Relaxed structures: CdBr2

In a sheet of CdBr2, one Cd atom in 12 was replaced by Ga, In or Au. All runs used one cell of 36 atoms, in which the atoms and the in-plane lattice relaxed.

Ga substituting for Cd in a sheet of CdBr2, 1 in 12, spin-polarized, relaxed in r2SCAN:
36
Lattice="0 13.8784 0 -12.0191 -6.9392 0 0 0 16.1526" pbc="T T F"
Br -10.034 -5.793 6.515
Br -8.016 -2.316 6.513
Br -4.004 -2.312 6.513
Br -1.985 1.146 6.515
Br -10.017 1.161 6.513
Br -6.005 1.156 6.513
Br -8.015 4.628 6.513
Br -4.003 4.623 6.513
Br 0 4.623 6.513
Br -6.014 8.095 6.513
Br -2.002 8.1 6.513
Br 0 11.586 6.515
Cd -10.02 -3.477 8.076
Cd -6.01 -3.47 8.076
Cd -8.013 0 8.076
Cd -3.998 0 8.076
Ga 0 0 8.076
Cd -10.02 3.477 8.076
Cd -6.01 3.47 8.076
Cd -1.999 3.462 8.076
Cd -8.021 6.939 8.076
Cd -4.006 6.939 8.076
Cd 0 6.939 8.076
Cd -1.999 10.416 8.076
Br -8.015 -4.628 9.64
Br -10.017 -1.161 9.639
Br -6.005 -1.156 9.639
Br -1.985 -1.146 9.638
Br -8.016 2.316 9.639
Br -4.004 2.312 9.64
Br 0 2.293 9.638
Br -10.034 5.793 9.638
Br -6.014 5.784 9.639
Br -2.002 5.779 9.639
Br -4.003 9.255 9.639
Br 0 9.255 9.64

Ga substituting for Cd in a sheet of CdBr2, 1 in 12, spin-polarized, relaxed in PBE:
36
Lattice="0 14.061 0 -12.1772 -7.0305 0 0 0 16.1526" pbc="T T F"
Br -10.159 -5.865 6.508
Br -8.12 -2.346 6.509
Br -4.056 -2.342 6.509
Br -10.149 1.175 6.509
Br -6.085 1.172 6.509
Br -2.018 1.165 6.508
Br -8.121 4.689 6.509
Br -4.057 4.684 6.509
Br 0 4.683 6.509
Br -6.092 8.202 6.509
Br -2.028 8.205 6.509
Br 0 11.731 6.508
Cd -10.151 -3.521 8.076
Cd -6.089 -3.515 8.076
Cd -8.118 0 8.076
Cd -4.052 0 8.076
Ga 0 0 8.076
Cd -10.151 3.521 8.076
Cd -6.089 3.515 8.076
Cd -2.026 3.509 8.076
Cd -8.125 7.03 8.076
Cd -4.059 7.03 8.076
Cd 0 7.03 8.076
Cd -2.026 10.552 8.076
Br -8.121 -4.689 9.643
Br -10.149 -1.175 9.643
Br -6.085 -1.172 9.643
Br -2.018 -1.165 9.645
Br -8.12 2.346 9.643
Br -4.056 2.342 9.643
Br 0 2.33 9.645
Br -10.159 5.865 9.645
Br -6.092 5.859 9.643
Br -2.028 5.856 9.643
Br -4.057 9.377 9.643
Br 0 9.378 9.643

In substituting for Cd in a sheet of CdBr2, 1 in 12, spin-polarized, relaxed in r2SCAN:
36
Lattice="0 13.9542 0 -12.0847 -6.9771 0 0 0 16.1526" pbc="T T F"
Br -9.977 -5.76 6.479
Br -8.046 -2.317 6.517
Br -4.029 -2.326 6.519
Br -10.068 1.149 6.517
Br -6.056 1.168 6.517
Br -2.108 1.217 6.479
Br -8.056 4.651 6.519
Br -4.039 4.661 6.517
Br 0 4.652 6.519
Br -6.029 8.145 6.517
Br -2.017 8.126 6.517
Br 0 11.52 6.479
Cd -10.058 -3.466 8.076
Cd -6.042 -3.489 8.076
Cd -8.056 0 8.076
Cd -4.054 0 8.076
In 0 0 8.076
Cd -10.058 3.466 8.076
Cd -6.042 3.489 8.076
Cd -2.027 3.511 8.076
Cd -8.031 6.977 8.076
Cd -4.028 6.977 8.076
Cd 0 6.977 8.076
Cd -2.027 10.443 8.076
Br -8.056 -4.651 9.633
Br -6.056 -1.168 9.635
Br -10.068 -1.149 9.635
Br -8.046 2.317 9.635
Br -4.029 2.326 9.633
Br -6.029 5.809 9.635
Br -2.017 5.828 9.635
Br -4.039 9.294 9.635
Br 0 9.302 9.633
Br -2.108 -1.217 9.674
Br 0 2.434 9.674
Br -9.977 5.76 9.674

In substituting for Cd in a sheet of CdBr2, 1 in 12, spin-polarized, relaxed in PBE:
36
Lattice="0 14.1371 0 -12.2431 -7.0685 0 0 0 16.1526" pbc="T T F"
Br -10.103 -5.833 6.475
Br -4.083 -2.357 6.515
Br -8.151 -2.347 6.513
Br -10.2 1.164 6.513
Br -6.135 1.183 6.513
Br -2.14 1.236 6.475
Br -8.16 4.711 6.515
Br -4.092 4.722 6.513
Br 0 4.715 6.515
Br -2.043 8.232 6.513
Br -6.108 8.251 6.513
Br 0 11.666 6.475
Cd -10.188 -3.509 8.076
Cd -6.122 -3.534 8.076
Cd -8.162 0 8.076
Cd -4.11 0 8.076
In 0 0 8.076
Cd -10.188 3.509 8.076
Cd -6.122 3.534 8.076
Cd -2.055 3.56 8.076
Cd -8.133 7.069 8.076
Cd -4.081 7.069 8.076
Cd 0 7.069 8.076
Cd -2.055 10.578 8.076
Br -8.16 -4.711 9.638
Br -10.2 -1.164 9.64
Br -6.135 -1.183 9.64
Br -8.151 2.347 9.64
Br -4.083 2.357 9.638
Br -6.108 5.886 9.64
Br -2.043 5.905 9.64
Br -4.092 9.415 9.64
Br 0 9.422 9.638
Br -2.14 -1.236 9.678
Br 0 2.471 9.678
Br -10.103 5.833 9.678

Au substituting for Cd in a sheet of CdBr2, 1 in 12, spin-polarized, relaxed in r2SCAN:
36
Lattice="-0.1136 13.841 0 -12.0435 -6.8221 0 0 0 16.1526" pbc="T T F"
Br -2.257 1.3 6.221
Br -6.182 1.232 6.435
Br -4.161 4.733 6.435
Br -8.072 -2.261 6.508
Br -12.038 -2.199 6.463
Br -2.081 8.117 6.508
Br -4.117 11.52 6.463
Br -10.123 1.318 6.602
Br -8.13 4.691 6.627
Br -6.205 8.104 6.602
Br -12.077 4.831 6.659
Br -10.224 8.039 6.659
Cd -4.051 0.091 7.836
Cd -2.107 3.458 7.836
Cd -10.061 -3.379 8.075
Cd -6.027 -3.411 8.075
Au -0.005 0 8.075
Cd -8.076 0.059 8.075
Cd -6.084 3.509 8.075
Cd -0.062 6.921 8.075
Cd -4.091 6.96 8.075
Cd -2.107 10.398 8.075
Cd -10.06 3.561 8.314
Cd -8.117 6.928 8.314
Br -5.962 -1.085 9.548
Br -1.943 -1.02 9.491
Br -0.091 2.188 9.491
Br -4.037 2.328 9.523
Br -2.044 5.701 9.548
Br -10.086 -1.098 9.642
Br -4.095 9.28 9.642
Br -8.051 -4.501 9.687
Br -8.007 2.286 9.715
Br -5.985 5.787 9.715
Br -0.13 9.218 9.687
Br -9.91 5.719 9.929

Au substituting for Cd in a sheet of CdBr2, 1 in 12, spin-polarized, relaxed in PBE:
36
Lattice="-0.1531 14.0091 0 -12.2088 -6.872 0 0 0 16.1526" pbc="T T F"
Br -2.325 1.339 6.199
Br -6.296 1.267 6.423
Br -4.248 4.815 6.423
Br -8.198 -2.268 6.504
Br -12.219 -2.188 6.456
Br -2.138 8.229 6.504
Br -4.217 11.672 6.456
Br -10.285 1.364 6.606
Br -8.264 4.768 6.635
Br -6.326 8.221 6.606
Br -12.272 4.925 6.667
Br -10.404 8.161 6.667
Cd -4.128 0.109 7.812
Cd -2.161 3.516 7.812
Cd -10.207 -3.396 8.075
Cd -6.11 -3.436 8.075
Au -0.005 0 8.075
Cd -8.202 0.077 8.075
Cd -6.186 3.569 8.075
Cd -0.082 7.005 8.075
Cd -4.17 7.06 8.075
Cd -2.165 10.533 8.075
Cd -10.212 3.622 8.338
Cd -8.245 7.028 8.338
Br -6.046 -1.084 9.545
Br -1.968 -1.023 9.483
Br -0.1 2.212 9.483
Br -4.109 2.369 9.516
Br -2.087 5.773 9.545
Br -10.235 -1.092 9.646
Br -4.175 9.405 9.646
Br -8.155 -4.535 9.694
Br -8.125 2.322 9.727
Br -6.076 5.871 9.727
Br -0.153 9.326 9.694
Br -10.048 5.798 9.951
